MgY2ZrO6 (R-3)

MgY2ZrO6 was modelled from MgLa2ZrO6 (R-3) by replacing La by Y.

The geometry is from r2SCAN (VASP, 520 eV cutoff) under symmetry constraints. Single-point runs followed with the hybrid HSE06 (VASP). Values from PBEsol (VASP) follow a separate relaxation.

Computing times, on virtual CPUs of a shared Intel Xeon server
Method | k-points | One run
r2SCAN (VASP) | 6×6×6 | 3.3 min on 2 CPUs
PBEsol (VASP) | 6×6×6 | 2.3 min on 1 CPU
r2SCANh (VASP) | 3×3×3 | 3.4 min on 8 CPUs
HSE06 (VASP) | 3×3×3 | 4.8 min on 8 CPUs
HSE06+BSE (VASP) | 5×5×5 | 14 min on 16 CPUs
One run is the wall time to compute the 10-atom cell from scratch, at fixed geometry with those k-points, plus any analysis of its bands, orbitals and charges, which differs between methods. The time of a method with +BSE in its name includes its semilocal bands and screening, but not the run whose gap it borrows.

Optical values are for the mean permittivity over polarisations, from direct transitions, broadened by 0.1 eV or more, and lack excitons, local fields and phonons. They have a k-mesh of their own (10×10×10), which can leave them a few per cent off. For HSE06 they come from the transitions of r2SCAN, all moved by the difference between the direct gaps, which can jump by a few tenths of an eV where that gap changes its k-point or its bands. The onset of absorption is not the band gap. In tests on known crystals, it was typically 23% too low in PBEsol and 8% too low in r2SCAN, but 9% too high with the hybrid HSE06.

The crystal is trigonal (R-3). Its primitive cell in JSON:
{"lattice_angstrom": [[2.8134, -1.6243, 4.6127], [0.0, 3.2486, 4.6127], [-2.8134, -1.6243, 4.6127]], "species": ["O", "O", "O", "O", "O", "O", "Mg", "Zr", "Y", "Y"], "fractional": [[0.7733, 0.1385, 0.3589], [0.2267, 0.8615, 0.6411], [0.3589, 0.7733, 0.1385], [0.6411, 0.2267, 0.8615], [0.1385, 0.3589, 0.7733], [0.8615, 0.6411, 0.2267], [0.0, 0.0, 0.0], [0.5, 0.5, 0.5], [0.2209, 0.2209, 0.2209], [0.7791, 0.7791, 0.7791]]}

At 0 K, the machine-learned potential SevenNet-l3i5 finds no imaginary vibration in a supercell of 80 atoms.

Band gap (eV): r2SCAN gives 4.99, HSE06 gives 6.00, PBEsol gives 4.47
Formation energy (eV/atom): r2SCAN gives −3.617, PBEsol gives −3.389
Volume per atom (Å³): r2SCAN gives 12.65, PBEsol gives 12.60
Onset of strong absorption (10 per μm), in eV: r2SCAN gives 5.52, HSE06 gives 6.49, PBEsol gives 4.96

In r2SCAN the gap is direct; the valence edge is mainly O p. Excitons were added by the Bethe-Salpeter equation (HSE06+BSE, in VASP), on PBEsol bands moved rigidly to the gap of HSE06. In tests, such excitons' binding energies lay up to 35% above those of published calculations. The ions are held still. In a polar crystal their screening weakens the real binding, at times severalfold if it is well under 1 eV. The equation's k-mesh and limited bands can put its refractive index 5% off, or 10% near the absorption edge. HSE06's gap is often 1 to 3 eV too narrow in a wide-gap crystal, and about 1 eV in a thin film, which puts the excitons too low by as much, and an index up to 15% too high. In HSE06+BSE, the lowest direct exciton's binding energy is 0.70 eV, the lowest bright exciton's energy is 5.36 eV, the onset of strong absorption is 5.31 eV and the mean refractive index at 589 nm is 2.11. The binding energy counts from the smallest direct gap, and that exciton is dark or weak.